HfHgSe2 (R-3m)

HfHgSe2 was derived from HfHgS2 (R-3m) by replacing S by Se.

How was it computed?
r2SCAN: meta-GGA DFT (VASP), gave the structure
HSE06: hybrid DFT (VASP), at the r2SCAN geometry
PBEsol: plane-wave DFT (Quantum ESPRESSO), relaxed for itself
PET-OMAD-S: machine-learned potential, relaxed for itself

Computing times, on virtual CPUs of a shared Intel Xeon server
Method | k-points | One run
r2SCAN (VASP) | 12×12×12 | not given
PBEsol (Quantum ESPRESSO) | 12×12×12 | 2.4 min on 8 CPUs
SCAN (VASP) | 12×12×12 | not given
HSE06 (VASP) | 12×12×12 | not given
PBE0 (VASP) | 4×4×4 | not given
PET-OMAD-S | n/a | under 1 s on 1 CPU
One run is the wall time to compute the 4-atom cell from scratch, at fixed geometry with those k-points, plus any analysis of its bands, orbitals and charges, which differs between methods. HSE06 (VASP) takes its exact exchange from every second k-point along each axis. Semilocal runs correct the energies, forces and stresses of PBE0 (VASP) for a coarse k-mesh, and a single run's time leaves them out.

A machine-learned potential finds that this structure, once disturbed, distorts and gains at least 5 meV per atom. Spin-orbit coupling is left out of the properties listed below, though the crystal holds Hg.

Where are the atoms?
The crystal is trigonal (R-3m). Its primitive cell in POSCAR format:
HfHgSe2
1.0
-3.7406 0 0
1.8703 -3.2394 0
1.8703 1.0798 10.3024
Se Hf Hg
2 1 1
Direct
0.2324 0.1162 0.3486
0.7676 0.8838 0.6514
0 0.5 0.5
0 0 0

Hf has 6 Se at 2.66 Å.

What does the calculation predict?
Property | Method and value
Band gap (eV) | r2SCAN gives 0.58, HSE06 gives 0.69, PBEsol gives 0.19
Formation energy (eV/atom) | r2SCAN gives −1.124, PBEsol gives −0.927, PET-OMAD-S gives −0.920
Volume per atom (Å³) | r2SCAN gives 31.21, PBEsol gives 28.52, PET-OMAD-S gives 28.35
Harmonic-mean electron mass (m_e) | r2SCAN gives 0.407
Harmonic-mean hole mass (m_e) | r2SCAN gives 0.84
Highest TO phonon at Γ (cm⁻¹) | PET-OMAD-S gives 222

In r2SCAN the gap is indirect; the valence edge is mainly Hg s; the conduction edge is mainly Hf d.

What is known of its stability?
At 0 K, PBEsol in the program VASP finds a vibration that is very soft or unstable.